Relaxed structures: AgI

In AgI, one Ag atom in 16 was replaced by Ca or Zn. All runs used one cell of 32 atoms, in which the atoms and the lattice relaxed.

Ca substituting for Ag in AgI (Fm-3m), 1 in 16, relaxed in LDA (VASP):
{"group": "Im-3m", "cell": {"a": 11.87}, "sites": [["Ag", "6b", 0, 0, 0.5], ["Ag", "24h", 0, 0.2515, 0.2515], ["Ca", "2a", 0, 0, 0], ["I", "8c", 0.25, 0.25, 0.25], ["I", "12d", 0, 0.25, 0.5], ["I", "12e", 0, 0, 0.2559]]}

Zn substituting for Ag in AgI (Fm-3m), 1 in 16, relaxed in LDA (VASP):
{"group": "Im-3m", "cell": {"a": 11.788}, "sites": [["Ag", "6b", 0, 0, 0.5], ["Ag", "24h", 0, 0.2502, 0.2502], ["I", "8c", 0.25, 0.25, 0.25], ["I", "12d", 0, 0.25, 0.5], ["I", "12e", 0, 0, 0.2462], ["Zn", "2a", 0, 0, 0]]}
